Trigonal TaNb2MoC3 from first principles

This crystal was built from TaNb2VC3 (R3m; itself made from Nb4C3 by substitution) by replacing V by Mo.

The DFT code relaxed the cell in PBE, with the DFT code's soft PAW datasets, plane waves to 420 eV, Gaussian smearing of 0.1 eV. A copy was also relaxed with the machine-learned potential MACE-MPA-0.

Computing times, on virtual CPUs of a shared Intel Xeon (Granite Rapids) server
Method | k-points | One run
PBE | 12×12×12 | 2.7 min on 1 CPU
r2SCAN+SOC | 12×12×12 | 6.5 min on 2 CPUs
MACE-MPA-0 | n/a | under 1 s on 1 CPU
One run is the wall time to compute the 7-atom cell from scratch, at fixed geometry with those k-points, plus any analysis of its bands, orbitals and charges, which differs between methods.

The density of states is a broadened average over interpolated bands, and can be 20% or more from the value at the Fermi level itself. The formation energy's elemental references include diamond-cubic C.

The crystal is trigonal (R3m). Its primitive cell in POSCAR format:
TaNb2MoC3
1.0
-3.1316 0 0
1.5658 2.7121 0
-1.5658 -0.904 -10.0357
C Mo Nb Ta
3 1 2 1
Direct
0.2461 0.7539 0.2616
0.0011 0.9989 0.9967
0.7548 0.2452 0.7356
0.124 0.876 0.6279
0.6223 0.3777 0.1331
0.8734 0.1266 0.3799
0.3783 0.6217 0.8652

Property | Method and value
Formation energy (eV/atom) | PBE gives −0.553, MACE-MPA-0 gives −0.481
Volume per atom (Å³) | PBE gives 12.18, MACE-MPA-0 gives 12.14
Bulk modulus (GPa) | MACE-MPA-0 gives 281
Density of states at E_F (states/eV per atom) | PBE gives 0.22

It has no band gap in PBE, and the states at the Fermi level are mainly Nb d and Mo d.

At 0 K, MACE-MPA-0 finds no imaginary vibration in a supercell of 28 atoms.